Relaxed structures: TaMoS2Se2

In TaMoS2Se2, one Se atom in 8 (next to 3 Mo) was replaced by P, Cl or Sb. All runs used one cell of 24 atoms, in which the atoms and the lattice relaxed.

TaMoS2Se2 (R3m), relaxed in PBE+D3(BJ) (VASP):
{"group": "R3m", "cell": {"a": 3.294, "c": 36.3}, "sites": [["Mo", "3a", 0, 0, 0.665], ["S", "3a", 0, 0, 0.2906], ["S", "3a", 0, 0, 0.7887], ["Se", "3a", 0, 0, 0.3781], ["Se", "3a", 0, 0, 0.8793], ["Ta", "3a", 0, 0, 0.1646]]}

TaMoS2Se2 (R3m), relaxed in rev-vdW-DF2 (CP2K):
{"group": "R3m", "cell": {"a": 3.322, "c": 37.304}, "sites": [["Mo", "3a", 0, 0, 0.3349], ["S", "3a", 0, 0, 0.21], ["S", "3a", 0, 0, 0.7084], ["Se", "3a", 0, 0, 0.122], ["Se", "3a", 0, 0, 0.6228], ["Ta", "3a", 0, 0, 0.8355]]}

P substituting for Se (next to 3 Mo) in TaMoS2Se2 (R3m), 1 in 8, relaxed in PBE+D3(BJ) (VASP):
{"group": "R3m", "cell": {"a": 6.586, "c": 35.868}, "sites": [["Mo", "3a", 0, 0, 0.3342], ["Mo", "9b", 0.0032, 0.5016, 0.3345], ["P", "3a", 0, 0, 0.6245], ["S", "3a", 0, 0, 0.212], ["S", "3a", 0, 0, 0.7096], ["S", "9b", 0.0034, 0.5017, 0.2124], ["S", "9b", 0.1679, 0.3358, 0.0421], ["Se", "3a", 0, 0, 0.1201], ["Se", "9b", 0.0008, 0.5004, 0.6209], ["Se", "9b", 0.1671, 0.3343, 0.4538], ["Ta", "3a", 0, 0, 0.8364], ["Ta", "9b", 0.0004, 0.5002, 0.8356]]}

P substituting for Se (next to 3 Mo) in TaMoS2Se2 (R3m), 1 in 8, relaxed in rev-vdW-DF2 (CP2K):
{"group": "R3m", "cell": {"a": 6.646, "c": 36.861}, "sites": [["Mo", "3a", 0, 0, 0.8341], ["Mo", "9b", 0.0038, 0.5019, 0.8346], ["P", "3a", 0, 0, 0.1257], ["S", "3a", 0, 0, 0.2089], ["S", "3a", 0, 0, 0.7107], ["S", "9b", 0.0025, 0.5013, 0.7109], ["S", "9b", 0.168, 0.336, 0.5411], ["Se", "3a", 0, 0, 0.6214], ["Se", "9b", 0.0008, 0.5004, 0.1218], ["Se", "9b", 0.1669, 0.3339, 0.9551], ["Ta", "3a", 0, 0, 0.3363], ["Ta", "9b", 0.001, 0.5005, 0.3357]]}

Cl substituting for Se (next to 3 Mo) in TaMoS2Se2 (R3m), 1 in 8, relaxed in PBE+D3(BJ) (VASP):
{"group": "R3m", "cell": {"a": 6.57, "c": 35.964}, "sites": [["Cl", "3a", 0, 0, 0.3767], ["Mo", "3a", 0, 0, 0.6651], ["Mo", "9b", 0.0003, 0.5002, 0.6657], ["S", "3a", 0, 0, 0.2906], ["S", "3a", 0, 0, 0.788], ["S", "9b", 0.1667, 0.3335, 0.1212], ["S", "9b", 0.1688, 0.3375, 0.6236], ["Se", "3a", 0, 0, 0.8794], ["Se", "9b", 0.0002, 0.5001, 0.8795], ["Se", "9b", 0.0011, 0.5006, 0.3793], ["Ta", "3a", 0, 0, 0.1643], ["Ta", "9b", 0.0006, 0.5003, 0.1644]]}

Cl substituting for Se (next to 3 Mo) in TaMoS2Se2 (R3m), 1 in 8, relaxed in rev-vdW-DF2 (CP2K):
{"group": "R3m", "cell": {"a": 6.631, "c": 36.852}, "sites": [["Cl", "3a", 0, 0, 0.8763], ["Mo", "3a", 0, 0, 0.1653], ["Mo", "9b", 0.0011, 0.5006, 0.1659], ["S", "3a", 0, 0, 0.2891], ["S", "3a", 0, 0, 0.7918], ["S", "9b", 0.1669, 0.3337, 0.6222], ["S", "9b", 0.1686, 0.3372, 0.1247], ["Se", "3a", 0, 0, 0.378], ["Se", "9b", 0.0002, 0.5001, 0.3781], ["Se", "9b", 0.0011, 0.5005, 0.8786], ["Ta", "3a", 0, 0, 0.6639], ["Ta", "9b", 0.0003, 0.5002, 0.6641]]}

Sb substituting for Se (next to 3 Mo) in TaMoS2Se2 (R3m), 1 in 8, relaxed in PBE+D3(BJ) (VASP):
{"group": "R3m", "cell": {"a": 6.618, "c": 36.066}, "sites": [["Mo", "3a", 0, 0, 0.6642], ["Mo", "9b", 0.0045, 0.5022, 0.6636], ["S", "3a", 0, 0, 0.2913], ["S", "3a", 0, 0, 0.7879], ["S", "9b", 0.0025, 0.5013, 0.2898], ["S", "9b", 0.1696, 0.3392, 0.1223], ["Sb", "3a", 0, 0, 0.3847], ["Se", "3a", 0, 0, 0.8806], ["Se", "9b", 0.0003, 0.5001, 0.8794], ["Se", "9b", 0.167, 0.3339, 0.7107], ["Ta", "3a", 0, 0, 0.1642], ["Ta", "9b", 0.1702, 0.3403, 0.4982]]}

Sb substituting for Se (next to 3 Mo) in TaMoS2Se2 (R3m), 1 in 8, relaxed in rev-vdW-DF2 (CP2K):
{"group": "R3m", "cell": {"a": 6.681, "c": 37.2}, "sites": [["Mo", "3a", 0, 0, 0.1638], ["Mo", "9b", 0.0037, 0.5019, 0.1632], ["S", "3a", 0, 0, 0.2896], ["S", "3a", 0, 0, 0.7919], ["S", "9b", 0.0022, 0.5011, 0.7906], ["S", "9b", 0.1685, 0.337, 0.6244], ["Sb", "3a", 0, 0, 0.8836], ["Se", "3a", 0, 0, 0.3795], ["Se", "9b", 0.1669, 0.3338, 0.7117], ["Se", "9b", 0.167, 0.334, 0.2092], ["Ta", "3a", 0, 0, 0.6648], ["Ta", "9b", 0.1705, 0.3409, 0.9984]]}
